V2RhMoO8 (C2/m)

The starting structure is that of CoMoO4 (C2/m), with Co replaced by V, and the Mo on one of its sites replaced by Rh.

VASP relaxed the atoms and the lattice in PBE+U, with PBE PAW potentials (O, V_pv, Mo_pv, Rh_pv), a 520 eV cutoff, Gaussian smearing of 0.05 eV, U = 3.25 eV on V d, U = 4.38 eV on Mo d and 4×4×3 k-points along the computed cell's own vectors. r2SCAN was run once at that geometry, with no U, from the same starting spins. The spins are collinear and spin–orbit coupling is left out, so no moment has an orbital part. An atom's moment is the part within a sphere round it, so the atoms' moments needn't add up to the cell's. In a test, such moments on V to Ni lay typically 0.2 to 0.4 μB from measured ordered moments. In a test, a search of spin orders like the one below ended with antiparallel spins for three in four known antiferromagnets, and with parallel ones for seven in eight ferromagnets.

Computing times, on virtual CPUs of a shared server
Method | k-points | Work | Runs | Total CPU time
PBE+U (VASP) | 4×4×3 | 1 cell of 24 atoms, relaxed | 7 | 7.7 h
r2SCAN (VASP) | 4×4×3 | 1 cell of 24 atoms, fixed geometry | 1 | 96 min
A total includes any relaxation, mostly from another method's geometry, and further runs for band edges, spin states, other properties or references, whose cells and meshes can differ.

The PBE+U formation energy is against the pure elements, each relaxed by the same method but with no U on V or Mo. It includes the fitted corrections of Wang et al. (2021) that the Materials Project uses: −0.687 eV for each O, −1.700 eV for each V and −3.202 eV for each Mo. In a test on known compounds, such values lay typically 0.05 eV per atom from measured enthalpies, and over 0.18 in one case of ten. It doesn't show whether the crystal is stable against other compounds.

The crystal is monoclinic (C2/m). Its 24-atom cell in POSCAR format:
V2RhMoO8
1.0
4.7308 -4.4116 -0.1089
4.7308 4.4116 -0.1089
-3.2169 0 7.221
O V Mo Rh
16 4 2 2
Direct
0.3208 0.9963 0.5808
0.356 0.6477 0.2581
0.9947 0.685 0.9239
0.3487 0.3487 0.9361
0.6477 0.356 0.2581
0.6591 0.6591 0.5912
0.9963 0.3208 0.5808
0.644 0.3523 0.7419
0.685 0.9947 0.9239
0.3409 0.3409 0.4088
0.3523 0.644 0.7419
0.6513 0.6513 0.0639
0.6792 0.0037 0.4192
0.315 0.0053 0.0761
0.0037 0.6792 0.4192
0.0053 0.315 0.0761
0.7228 0.7228 0.8558
0.2772 0.2772 0.1442
0.3019 0.6981 0.5
0.6981 0.3019 0.5
0.2952 0.2952 0.6436
0.7048 0.7048 0.3564
0.6836 0.3164 0
0.3164 0.6836 0

Spin moments in μB, in the same order of atoms:
PBE+U: −0.14 −0.02 −0.01 0.00 −0.02 −0.01 −0.14 −0.02 −0.01 −0.01 −0.02 0.00 −0.14 −0.01 −0.14 −0.01 0.11 0.11 1.47 1.47 1.67 1.67 0.03 0.03
r2SCAN: −0.12 0.00 −0.01 0.01 0.00 0.01 −0.12 0.00 −0.01 0.01 0.00 0.01 −0.12 −0.01 −0.12 −0.01 0.14 0.14 1.55 1.55 1.25 1.25 0.12 0.12

Property | Method and value
Net spin moment of the 24-atom cell | PBE+U gives 6.00 μB, r2SCAN gives 6.00 μB
Formation energy | PBE+U gives −1.966 eV/atom
Volume | PBE+U gives 12.43 Å³ per atom

In PBE+U the state given has parallel spins, and a gap at the computed k-points. Its spins started with sizes of 3 μB on V, 1 μB on Mo and 1 μB on Rh. The crystal was first relaxed from a start with parallel spins, and two other patterns of signs were then tried at that geometry. The first state is the one given. The nearest other had antiparallel spins that don't cancel, with a net moment of 2.00 μB for this cell, and lay 92 meV per atom of Mo or V above it. An order that wasn't tried may lie lower. The relaxation kept the symmetry of the atoms and their starting spins. Any distortions of under 0.02 Å were then averaged out.